Trigonal BaGeO3 from first principles

This crystal was derived from CaGeO3 (R-3) by replacing Ca by Ba.

r2SCAN: meta-GGA DFT (our DFT code), gave the structure
HSE06: hybrid DFT (our DFT code), at the r2SCAN geometry
PBEsol: plane-wave DFT (our DFT code), relaxed for itself

Computing times, on virtual CPUs of a shared Intel Xeon server
Method | k-points | One run
r2SCAN (our DFT code) | 6×6×6 | 93 s on 1 CPU
PBEsol (our DFT code) | 6×6×6 | 65 s on 1 CPU
r2SCAN-L (VASP) | 6×6×6 | not given
r2SCAN+D3(BJ) (our DFT code) | 6×6×6 | 80 s on 2 CPUs
DSH (our DFT code) | 3×3×3 | 82 s on 1 CPU
HSE06 (our DFT code) | 3×3×3 | 56 s on 1 CPU
HSE06+BSE (VASP) | 5×5×5 | not given
One run is the wall time to compute the 10-atom cell from scratch, at fixed geometry with those k-points, plus any analysis of its bands, orbitals and charges, which differs between methods. One run of DSH (our DFT code) leaves out the run for its permittivity. Semilocal runs correct the energies, forces and stresses of HSE06 (our DFT code) for a coarse k-mesh, and a single run's time leaves them out. The time of a method with +BSE in its name includes its semilocal bands and screening, but not the run whose gap it borrows.

The HSE06 k-mesh is coarse, which can put its gap about 0.05 eV off.

The crystal is trigonal (R-3). Its primitive cell in extended XYZ format, in Å:
10
Lattice="2.6521 1.5312 5.8089 -2.6521 1.5312 5.8089 0 -3.0624 5.8089" pbc="T T T"
O -0.378 1.549 6.934
O 0.378 -1.549 10.493
O 1.53 -0.447 6.934
O -1.53 0.447 10.493
O -1.153 -1.102 6.934
O 1.153 1.102 10.493
Ba 0 0 15.267
Ba 0 0 2.16
Ge 0 0 11.569
Ge 0 0 5.857

Ba has 3 O at 2.50 Å; Ge has 6 O at 1.92 to 1.95 Å.

At 0 K, r2SCAN finds no imaginary vibration at the zone centre, though the machine-learned potential SevenNet-l3i5 finds it unstable, with imaginary vibration in a supercell of 80 atoms (down to 27i cm⁻¹).

Property | r2SCAN | HSE06 | PBEsol
Band gap (eV) | 4.09 | 5.09 | 3.41
Formation energy (eV/atom) | −2.266 | n/a | −2.181
Volume per atom (Å³) | 14.15 | n/a | 13.99
Mean static permittivity | 14.4 | n/a | 15.3
Bulk modulus (GPa) | n/a | n/a | 105
Harmonic-mean electron mass (m_e) | 0.401 | 0.383 | 0.391

In r2SCAN the gap is indirect; the valence edge is mainly O p; the conduction edge is mainly Ba s, O s and Ge s. The hybrid DSH in our DFT code disagrees on the band gap, giving 6.51 eV. Excitons were added by the Bethe-Salpeter equation (HSE06+BSE, in VASP), on PBEsol bands moved rigidly to the gap of HSE06. The equation's k-mesh and limited bands can put its refractive index 5% off, or 10% near the absorption edge. HSE06's gap is often 1 to 3 eV too narrow in a wide-gap crystal, and about 1 eV in a thin film, which puts the excitons too low by as much, and an index up to 15% too high. In HSE06+BSE, the mean refractive index at 589 nm is 2.08.

A sample of this composition has been made, with a cell that fits C2/c (quoted by Wang et al., 2024).